Relaxed structures: Zn6SeTe5

One point defect at a time was put into Zn6SeTe5: Zn vacancy (site 2 of 6); Zn-on-Te antisite (site 2 of 5); Te vacancy (site 4 of 5). The perfect cell has 24 atoms. Its lattice was held, and the atoms relaxed.

A neutral Zn vacancy (site 2 of 6) in Zn6SeTe5 (Pm), 24-atom cell, relaxed in r2SCAN:
23
Lattice="7.3942 -4.2772 0.0065 -7.3942 -4.2772 -0.0065 -0.0091 4.2772 -10.4535" pbc="T T T"
Te -1.229 -2.139 -9.747
Te -4.893 0.009 -9.663
Te 2.501 -0.009 -9.656
Te -1.253 2.139 -9.599
Zn 1.19 -2.139 -8.753
Zn 1.261 2.139 -8.764
Zn -2.426 -0.068 -8.688
Zn 4.968 0.068 -8.682
Te -6.138 -2.139 -6.106
Te 1.223 -2.139 -6.093
Te -2.494 -4.283 -6.039
Te -2.494 0.006 -6.039
Zn -0.002 -4.287 -5.144
Zn -0.002 0.01 -5.144
Zn -3.688 -2.139 -5.042
Zn 3.662 -2.139 -5.015
Te -0.042 -4.371 -2.553
Se -3.715 -2.139 -2.585
Se 3.698 -2.139 -2.607
Te -0.042 0.094 -2.553
Zn -4.867 -4.361 -1.909
Zn 2.527 -4.193 -1.903
Zn -1.312 -2.139 -1.834

A neutral Zn vacancy (site 2 of 6) in Zn6SeTe5 (Pm), 24-atom cell, relaxed in PBEsol:
23
Lattice="7.3387 -4.2452 0.0063 -7.3387 -4.2452 -0.0063 -0.009 4.2452 -10.376" pbc="T T T"
Te -1.215 -2.123 -9.736
Te -4.855 0.013 -9.594
Te 2.484 -0.013 -9.587
Te -1.244 2.123 -9.534
Zn 1.17 -2.123 -8.682
Zn 1.253 2.123 -8.699
Zn -2.401 -0.079 -8.63
Zn 4.938 0.079 -8.623
Te -6.092 -2.123 -6.06
Te -2.473 -4.251 -5.999
Te 1.208 -2.123 -6.039
Te -2.473 0.006 -5.999
Zn -0.003 -4.258 -5.089
Zn -0.003 0.013 -5.089
Zn -3.659 -2.123 -5.003
Zn 3.633 -2.123 -4.975
Se -3.687 -2.123 -2.56
Se 3.702 -2.123 -2.572
Te -0.061 -4.38 -2.509
Te -0.061 0.134 -2.509
Zn -4.838 -4.332 -1.903
Zn 2.5 -4.159 -1.897
Zn -1.287 -2.123 -1.833

A neutral Zn-on-Te antisite (site 2 of 5) in Zn6SeTe5 (Pm), 24-atom cell, relaxed in r2SCAN:
24
Lattice="7.3942 -4.2772 0.0065 -7.3942 -4.2772 -0.0065 -0.0091 4.2772 -10.4535" pbc="T T T"
Te -1.11 -2.065 -9.6
Te -4.876 0 -9.598
Te -1.11 2.065 -9.6
Te 2.862 0 -9.54
Zn 1.398 -2.012 -8.782
Zn 1.398 2.012 -8.782
Zn -2.437 0 -8.629
Zn 5.537 0 -8.359
Te -6.217 -2.168 -6.146
Te 1.177 -2.109 -6.139
Zn -2.869 -4.277 -5.978
Zn -0.325 -4.277 -6.007
Te -2.597 0 -5.975
Zn -0.097 0 -5.203
Zn -3.875 -2.16 -4.947
Zn 3.519 -2.117 -4.941
Te -0.082 -4.277 -2.875
Te -0.029 0 -2.584
Se -3.749 -2.134 -2.516
Se 3.645 -2.144 -2.509
Zn -1.323 -6.355 -1.817
Zn -4.872 -4.277 -1.78
Zn 2.448 -4.277 -1.782
Zn -1.323 -2.199 -1.817

A neutral Zn-on-Te antisite (site 2 of 5) in Zn6SeTe5 (Pm), 24-atom cell, relaxed in PBEsol:
24
Lattice="7.3387 -4.2452 0.0063 -7.3387 -4.2452 -0.0063 -0.009 4.2452 -10.376" pbc="T T T"
Te -1.095 -2.053 -9.527
Te -4.837 0 -9.529
Te 2.859 0 -9.461
Te -1.095 2.053 -9.527
Zn 1.395 -2 -8.707
Zn 1.395 2 -8.707
Zn -2.413 0 -8.574
Zn 5.468 0 -8.296
Te -6.172 -2.131 -6.093
Te 1.167 -2.114 -6.087
Zn -2.926 -4.245 -5.969
Zn -0.377 -4.245 -5.864
Te -2.553 0 -5.943
Zn -0.067 0 -5.169
Zn -3.828 -2.112 -4.93
Zn 3.511 -2.133 -4.924
Te -0.083 -4.245 -2.871
Te -0.023 0 -2.564
Se -3.717 -2.116 -2.504
Se 3.622 -2.129 -2.498
Zn -1.313 -6.312 -1.804
Zn -4.83 -4.245 -1.772
Zn 2.435 -4.245 -1.776
Zn -1.313 -2.178 -1.804

A neutral Te vacancy (site 4 of 5) in Zn6SeTe5 (Pm), 24-atom cell, relaxed in r2SCAN:
23
Lattice="7.3942 -4.2772 0.0065 -7.3942 -4.2772 -0.0065 -0.0091 4.2772 -10.4535" pbc="T T T"
Te -4.947 0 -9.806
Te -1.327 -2.1 -9.74
Te -1.327 2.1 -9.74
Zn 1.19 -2.101 -8.881
Zn 1.19 2.101 -8.881
Zn -2.571 0 -8.68
Zn 5.489 0 -8.479
Te -6.04 -2.195 -6.244
Te 1.355 -2.083 -6.238
Te -2.465 0 -6.081
Te -2.341 -4.277 -5.965
Zn 0.226 -4.277 -5.256
Zn 0.032 0 -5.284
Zn -3.636 -2.132 -5.053
Zn 3.758 -2.146 -5.047
Te 0.022 0 -2.68
Te 0.114 -4.277 -2.558
Se 3.635 -2.177 -2.636
Se -3.759 -2.1 -2.643
Zn -1.412 -6.382 -2.067
Zn -4.677 -4.277 -2.082
Zn -1.412 -2.173 -2.067
Zn 1.512 -4.277 -0.156

A neutral Te vacancy (site 4 of 5) in Zn6SeTe5 (Pm), 24-atom cell, relaxed in PBEsol:
23
Lattice="7.3387 -4.2452 0.0063 -7.3387 -4.2452 -0.0063 -0.009 4.2452 -10.376" pbc="T T T"
Te -1.309 -2.079 -9.685
Te -4.901 0 -9.747
Te -1.309 2.079 -9.685
Zn 1.19 -2.09 -8.816
Zn 1.19 2.09 -8.816
Zn -2.544 0 -8.62
Zn 5.461 0 -8.414
Te -5.988 -2.181 -6.199
Te 1.351 -2.064 -6.192
Te -2.444 0 -6.037
Te -2.317 -4.245 -5.907
Zn 0.234 -4.245 -5.218
Zn 0.034 0 -5.243
Zn -3.606 -2.115 -5.013
Zn 3.732 -2.13 -5.007
Te 0.023 0 -2.653
Se 3.584 -2.186 -2.606
Se -3.755 -2.059 -2.612
Te 0.118 -4.245 -2.538
Zn -1.41 -6.332 -2.062
Zn -4.64 -4.245 -2.078
Zn -1.41 -2.158 -2.062
Zn 1.458 -4.245 -0.117
